Relaxed structures: MgCd3Te4

In MgCd3Te4, every Te atom was replaced by O, S or Se. Each began in the structure of MgCd3Te4, and the atoms and the lattice relaxed within its symmetry.

MgCd3Te4 (P-4m2), relaxed in HSE06 (VASP):
{"group": "P-4m2", "cell": {"a": 4.628, "c": 13.059}, "sites": [["Cd", "1b", 0.5, 0.5, 0], ["Cd", "2e", 0, 0, 0.2525], ["Mg", "1c", 0.5, 0.5, 0.5], ["Te", "2g", 0, 0.5, 0.3793], ["Te", "2g", 0, 0.5, 0.8738]]}

MgCd3O4 (P-4m2), relaxed in HSE06 (VASP):
{"group": "P-4m2", "cell": {"a": 3.493, "c": 9.989}, "sites": [["Cd", "1b", 0.5, 0.5, 0], ["Cd", "2e", 0, 0, 0.2679], ["Mg", "1c", 0.5, 0.5, 0.5], ["O", "2g", 0, 0.5, 0.4017], ["O", "2g", 0, 0.5, 0.8661]]}

MgCd3O4 (P-4m2), relaxed in PBEsol (GPAW):
{"group": "P-4m2", "cell": {"a": 3.469, "c": 9.932}, "sites": [["Cd", "1b", 0.5, 0.5, 0], ["Cd", "2e", 0, 0, 0.2665], ["Mg", "1c", 0.5, 0.5, 0.5], ["O", "2g", 0, 0.5, 0.3999], ["O", "2g", 0, 0.5, 0.8669]]}

MgCd3S4 (P-4m2), relaxed in HSE06 (VASP):
{"group": "P-4m2", "cell": {"a": 4.132, "c": 11.635}, "sites": [["Cd", "1b", 0.5, 0.5, 0], ["Cd", "2e", 0, 0, 0.2565], ["Mg", "1c", 0.5, 0.5, 0.5], ["S", "2g", 0, 0.5, 0.3852], ["S", "2g", 0, 0.5, 0.8718]]}

MgCd3Se4 (P-4m2), relaxed in HSE06 (VASP):
{"group": "P-4m2", "cell": {"a": 4.318, "c": 12.169}, "sites": [["Cd", "1b", 0.5, 0.5, 0], ["Cd", "2e", 0, 0, 0.2553], ["Mg", "1c", 0.5, 0.5, 0.5], ["Se", "2g", 0, 0.5, 0.3834], ["Se", "2g", 0, 0.5, 0.8724]]}

MgCd3Se4 (P-4m2), relaxed in PBEsol (GPAW):
{"group": "P-4m2", "cell": {"a": 4.282, "c": 12.028}, "sites": [["Cd", "1b", 0.5, 0.5, 0], ["Cd", "2e", 0, 0, 0.2538], ["Mg", "1c", 0.5, 0.5, 0.5], ["Se", "2g", 0, 0.5, 0.3811], ["Se", "2g", 0, 0.5, 0.8732]]}

MgCd3Se4 (P-4m2), relaxed in r2SCAN (VASP):
{"group": "P-4m2", "cell": {"a": 4.314, "c": 12.144}, "sites": [["Cd", "1b", 0.5, 0.5, 0], ["Cd", "2e", 0, 0, 0.2554], ["Mg", "1c", 0.5, 0.5, 0.5], ["Se", "2g", 0, 0.5, 0.3837], ["Se", "2g", 0, 0.5, 0.8723]]}
